Orthorhombic Tl2MnGaF7 from first principles

The starting structure is that of Na2NiGaF7 (Imma), with Ni replaced by Mn, and Na replaced by Tl.

VASP relaxed the atoms and the lattice in PBE+U, with PBE PAW potentials (F, Mn_pv, Ga_d, Tl_d), a 520 eV cutoff, Gaussian smearing of 0.05 eV, U = 3.9 eV on Mn d and 4×4×4 k-points along the computed cell's own vectors. r2SCAN was run once at that geometry, with no U, from the same starting spins. The spins are collinear and spin–orbit coupling is left out, so no moment has an orbital part. An atom's moment is the part within a sphere round it, so the atoms' moments needn't add up to the cell's. In a test, such moments on V to Ni lay typically 0.2 to 0.4 μB from measured ordered moments. In a test, a search of spin orders like the one below ended with antiparallel spins for three in four known antiferromagnets, and with parallel ones for seven in eight ferromagnets.

Computing times, on virtual CPUs of a shared Intel Xeon server
Method | k-points | Work | Runs | Total CPU time
PBE+U (VASP) | 4×4×4 | 1 cell of 22 atoms, relaxed | 4 | 3.3 h
r2SCAN (VASP) | 4×4×4 | 1 cell of 22 atoms, fixed geometry | 1 | 2.1 h
A total includes any relaxation, mostly from another method's geometry, and further runs for band edges, spin states, other properties or references, whose cells and meshes can differ.

The PBE+U formation energy is against the pure elements, each relaxed by the same method but with no U on Mn. It includes the fitted corrections of Wang et al. (2021) that the Materials Project uses: −0.462 eV for each F and −1.668 eV for each Mn. In a test on known compounds, such values lay typically 0.05 eV per atom from measured enthalpies, and over 0.18 in one case of ten. It doesn't show whether the crystal is stable against other compounds.

The crystal is orthorhombic (Imma). Its 22-atom cell in fractional coordinates:
a, b, c = 7.966, 7.966, 7.966 Å; α, β, γ = 120.52°, 93.02°, 116.06°
F 0.0996 0.8496 0.25
F 0.719 0.3015 0.4175
F 0.0365 0.2482 0.4346
F 0.6864 0.7518 0.2883
F 0.384 0.3015 0.0825
F 0.3136 0.6019 0.0654
F 0.0365 0.6019 0.7883
F 0.6864 0.3981 0.9346
F 0.9004 0.1504 0.75
F 0.9635 0.3981 0.2117
F 0.281 0.6985 0.5825
F 0.9635 0.7518 0.5654
F 0.3136 0.2482 0.7117
F 0.616 0.6985 0.9175
Mn 0 0 0.5
Mn 0 0.5 0
Ga 0 0.5 0.5
Ga 0.5 0.5 0
Tl 0.5 0 0
Tl 0 0 0
Tl 0.5 0.5 0.5
Tl 0.5 0 0.5

Spin moments in μB, in the same order of atoms:
PBE+U: 0.00 0.00 0.01 0.01 0.00 −0.01 −0.01 −0.01 0.00 −0.01 0.00 0.01 0.01 0.00 4.68 −4.68 0.00 0.00 0.00 0.00 0.00 0.00
r2SCAN: 0.00 0.00 0.02 0.02 0.00 −0.02 −0.02 −0.02 0.00 −0.02 0.00 0.02 0.02 0.00 4.63 −4.63 0.00 0.00 0.00 0.00 0.00 0.00

Net spin moment of the 22-atom cell: PBE+U gives 0.00 μB, r2SCAN gives 0.00 μB
Formation energy: PBE+U gives −2.662 eV/atom
Volume: PBE+U gives 16.61 Å³ per atom

In PBE+U the state given has antiparallel spins that cancel, and a gap at the computed k-points. Its spins started with sizes of 5 μB on Mn. The crystal was first relaxed from a start with parallel spins, and one other pattern of signs was then tried at that geometry. That lay 4 meV per atom of Mn below the first state, so it was relaxed in its turn and is the one given. The first had parallel spins, with a net moment of 10.00 μB for this cell. So small a difference leaves the true order open. The relaxation kept the symmetry of the atoms and their starting spins. Any distortions of under 0.02 Å were then averaged out.